Crystal record: RbAsBr4 (C2)

RbAsBr4 was derived from RbAsF4 (P1) by replacing F by Br.

How was it computed?
We optimised the atoms and lattice with plane-wave PBEsol in our DFT code, keeping the symmetry. We then ran the hybrid HSE06 (our DFT code) on the result. For comparison we relaxed it with the machine-learned potential SevenNet-l3i5.

Computing times, on virtual CPUs of a shared AMD EPYC server
Method | k-points | One run
PBEsol (our DFT code) | 6×6×6 | 66 s on 1 CPU
OFR2 (VASP) | 6×6×6 | not given
r2SCAN (VASP) | 6×6×6 | not given
HSE06 (our DFT code) | 3×3×3 | 60 s on 1 CPU
DSH (our DFT code) | 3×3×3 | 80 s on 1 CPU
SevenNet-l3i5 | n/a | under 1 s on 1 CPU
One run is the wall time to compute the 6-atom cell from scratch, at fixed geometry with those k-points, plus any analysis of its bands, orbitals and charges, which differs between methods. One run of DSH (our DFT code) leaves out the run for its permittivity.

The formation energy's elemental references include the Br2 molecule.

What does the calculation predict?
Band gap (eV): PBEsol gives 2.29, HSE06 gives 3.20
Formation energy (eV/atom): PBEsol gives −1.004, SevenNet-l3i5 gives −0.993
Volume per atom (Å³): PBEsol gives 36.69, SevenNet-l3i5 gives 41.94
Bulk modulus (GPa): SevenNet-l3i5 gives 5
Harmonic-mean electron mass (m_e): PBEsol gives 0.701
Highest TO phonon at Γ (cm⁻¹): PBEsol gives 253, SevenNet-l3i5 gives 253

In PBEsol the gap is indirect; the valence edge is mainly Br p; the conduction edge is mainly As p and Br p. The hybrid DSH in our DFT code disagrees on the band gap, giving 4.41 eV.

What is known of its stability?
At 0 K, PBEsol finds almost no stiffness against one strain.

Where are the atoms?
data_RbAsBr4
_symmetry_space_group_name_H-M 'C2'
_symmetry_Int_Tables_number 5
_cell_length_a 10.965
_cell_length_b 5.351
_cell_length_c 8.235
_cell_angle_alpha 90
_cell_angle_beta 114.34
_cell_angle_gamma 90
loop_
_atom_site_label
_atom_site_fract_x
_atom_site_fract_y
_atom_site_fract_z
Br1 0.1271 0.5447 0.3462
Br2 0.3469 0.6832 0.0151
As1 0 0.4898 0
Rb1 0 0.0488 0.5

Rb has 8 Br at 3.47 to 3.75 Å; As has 4 Br at 2.39 to 2.62 Å.